BaLu2Ti (P-6m2)

BaLu2Ti was built from BaY2Zr (P-6m2; itself made from LaY by substitution) by replacing Y by Lu, then replacing Zr by Ti.

The geometry is from PBEsol (VASP, 450 eV cutoff) under symmetry constraints. Single-point runs followed with rSCAN (GPAW). Values from the machine-learned potential PET-MAD-S 1.6 follow a separate relaxation.

Computing times, on virtual CPUs of a shared server
Method | k-points | One run
PBEsol (VASP) | 11×11×3 | not given
rSCAN (GPAW) | 11×11×3 | 8.1 min on 2 CPUs
PET-MAD-S 1.6 | n/a | under 1 s on 1 CPU
One run is the wall time to compute the 4-atom cell from scratch, at fixed geometry with those k-points, plus any analysis of its bands, orbitals and charges, which differs between methods.

A machine-learned potential finds that this structure, once disturbed, distorts and gains at least 158 meV per atom. The density of states is a broadened average over interpolated bands, and can be 20% or more from the value at the Fermi level itself. The Fermi velocity is from interpolated bands, which at times puts it 10 to 20% too low.

The crystal is hexagonal (P-6m2). Its primitive cell in extended XYZ format, in Å:
4
Lattice="2.9392 0 -1.6969 -2.9392 0 -1.6969 0 11.3655 0" pbc="T T T"
Lu 0 3.342 0
Lu 0 8.023 0
Ti -0.98 5.683 -1.697
Ba 0.98 0 -1.697

Property | PBEsol | PET-MAD-S 1.6 | rSCAN
Formation energy (eV/atom) | 0.328 | 0.329 | n/a
Volume per atom (Å³) | 28.34 | 28.99 | n/a
Density of states at E_F (states/eV per atom) | 1.18 | n/a | 1.04
Mean Fermi velocity (10⁵ m/s) | 2.7 | n/a | 3.0

It has no band gap in PBEsol, and the states at the Fermi level are mainly Lu d and Ti d.

At 0 K, PET-MAD-S 1.6 finds almost no stiffness against one strain. In PBEsol it is unstable against its elements.